Tetragonal Zr4Ag3 from first principles

The starting structure is a calculated one from the Alexandria database (agm003258688).

The geometry is from r2SCAN (our DFT code, 500 eV cutoff) under symmetry constraints. Single-point runs followed with the hybrid HSE06 (our DFT code). Values from PBEsol (our DFT code) and the machine-learned potential PET-MAD-S 1.6 follow a separate relaxation.

Computing times, on virtual CPUs of a shared Intel Xeon server
Method | k-points | One run
r2SCAN (our DFT code) | 11×11×11 | 2.3 min on 1 CPU
r2SCAN (VASP) | 11×11×11 | not given
PBEsol (our DFT code) | 11×11×11 | 3.1 min on 1 CPU
v2-sregTM (VASP) | 11×11×11 | not given
r2SCAN+SOC (our DFT code) | 11×11×11 | 2.8 min on 4 CPUs
HSE06 (our DFT code) | 10×10×10 | 3.3 min on 16 CPUs
PET-MAD-S 1.6 | n/a | under 1 s on 1 CPU
One run is the wall time to compute the 7-atom cell from scratch, at fixed geometry with those k-points, plus any analysis of its bands, orbitals and charges, which differs between methods.

HSE06 tends to make a metal's bands too wide and its moments too large, so a GGA is often nearer to measurement. The density of states is a broadened average over interpolated bands, and can be 20% or more from the value at the Fermi level itself.

Formation energy (eV/atom): r2SCAN gives −0.104, PBEsol gives −0.124, PET-MAD-S 1.6 gives −0.107
Volume per atom (Å³): r2SCAN gives 20.61, PBEsol gives 19.95, PET-MAD-S 1.6 gives 20.71
Bulk modulus (GPa): PBEsol gives 118, PET-MAD-S 1.6 gives 96
Density of states at E_F (states/eV per atom): r2SCAN gives 0.54, HSE06 gives 0.45, PBEsol gives 0.57
Shear modulus (GPa): PBEsol gives 45, PET-MAD-S 1.6 gives 40
Debye temperature from elasticity (K): PBEsol gives 290, PET-MAD-S 1.6 gives 272
Highest phonon at Γ (cm⁻¹): PBEsol gives 213, PET-MAD-S 1.6 gives 200

It has no band gap in r2SCAN, and the states at the Fermi level are mainly Zr d. It has none in HSE06 either.

At 0 K, PBEsol finds no imaginary vibration at the zone centre.

data_Zr4Ag3
_symmetry_space_group_name_H-M 'I4/mmm'
_symmetry_Int_Tables_number 139
_cell_length_a 3.389
_cell_length_b 3.389
_cell_length_c 25.129
_cell_angle_alpha 90
_cell_angle_beta 90
_cell_angle_gamma 90
loop_
_atom_site_label
_atom_site_fract_x
_atom_site_fract_y
_atom_site_fract_z
Zr1 0 0 0.1525
Zr2 0 0 0.4266
Ag1 0 0 0
Ag2 0 0 0.2802